Orthorhombic NaCaCo2F7 from first principles

The starting structure is that of NaCaMg2F7 (Imma), with Mg replaced by Co.

Method
VASP relaxed the atoms and the lattice in PBE+U, with PBE PAW potentials (F, Na_pv, Ca_pv, Co), a 520 eV cutoff, Gaussian smearing of 0.05 eV, U = 3.32 eV on Co d and 4×4×4 k-points along the computed cell's own vectors. r2SCAN was run once at that geometry, with no U, from the same starting spins. The spins are collinear and spin–orbit coupling is left out, so no moment has an orbital part. An atom's moment is the part within a sphere round it, so the atoms' moments needn't add up to the cell's. In a test, such moments on V to Ni lay typically 0.2 to 0.4 μB from measured ordered moments. In a test, a search of spin orders like the one below ended with antiparallel spins for three in four known antiferromagnets, and with parallel ones for seven in eight ferromagnets.

Computing times, on virtual CPUs of a shared Intel Xeon server
Method | k-points | Work | Runs | Total CPU time
PBE+U (VASP) | 4×4×4 | 1 cell of 22 atoms, relaxed | 6 | 43 h
r2SCAN (VASP) | 4×4×4 | 1 cell of 22 atoms, fixed geometry | 1 | 9 h
A total includes any relaxation, mostly from another method's geometry, and further runs for band edges, spin states, other properties or references, whose cells and meshes can differ.

The PBE+U formation energy is against the pure elements, each relaxed by the same method but with no U on Co. It includes the fitted corrections of Wang et al. (2021) that the Materials Project uses: −0.462 eV for each F and −1.638 eV for each Co. In a test on known compounds, such values lay typically 0.05 eV per atom from measured enthalpies, and over 0.18 in one case of ten. It doesn't show whether the crystal is stable against other compounds.

Structure
The crystal is orthorhombic (Imma). Its 22-atom cell in extended XYZ format, in Å:
22
Lattice="-3.67 3.7611 5.2263 3.67 -3.7611 5.2263 3.67 3.7611 -5.2263" pbc="T T T"
F 0 5.642 0.773
F 3.67 1.881 1.681
F 2.078 3.413 3.953
F 1.592 4.109 -1.273
F -2.078 3.413 3.953
F 2.078 0.348 3.953
F 3.67 -1.881 4.453
F 0 1.881 3.545
F 1.592 0.348 1.273
F 2.078 -0.348 6.5
F 5.748 0.348 1.273
F 1.592 3.413 1.273
F 0 1.881 6.461
F 3.67 1.881 -1.235
Na 1.835 -1.881 2.613
Na 1.835 1.881 -2.613
Ca 3.67 0 0
Ca 0 0 5.226
Co -1.835 1.881 2.613
Co 1.835 1.881 2.613
Co 0 3.761 0
Co 0 0 0

Spin moments in μB, in the same order of atoms:
PBE+U: 0.00 0.00 −0.05 0.05 0.00 0.00 0.00 0.00 −0.05 0.05 0.00 0.00 0.00 0.00 0.00 0.00 0.00 0.00 2.79 −2.79 2.79 −2.79
r2SCAN: 0.00 0.00 −0.06 0.06 0.01 −0.01 0.00 0.00 −0.06 0.06 0.01 −0.01 0.00 0.00 0.00 0.00 0.00 0.00 2.76 −2.76 2.75 −2.75

Results
Net spin moment of the 22-atom cell: PBE+U gives 0.00 μB, r2SCAN gives 0.00 μB
Formation energy: PBE+U gives −2.996 eV/atom
Volume: PBE+U gives 13.12 Å³ per atom

In PBE+U the state given has antiparallel spins that cancel, and a gap at the computed k-points. Its spins started with sizes of 4 μB on Co. The crystal was first relaxed from a start with parallel spins, and two other patterns of signs were then tried at that geometry. The lower lay 16 meV per atom of Co below the first state, so it was relaxed in its turn and is the one given. The first had parallel spins, with a net moment of 12.00 μB for this cell. An order that wasn't tried may lie lower. The relaxation kept the symmetry of the atoms and their starting spins. Any distortions of under 0.02 Å were then averaged out.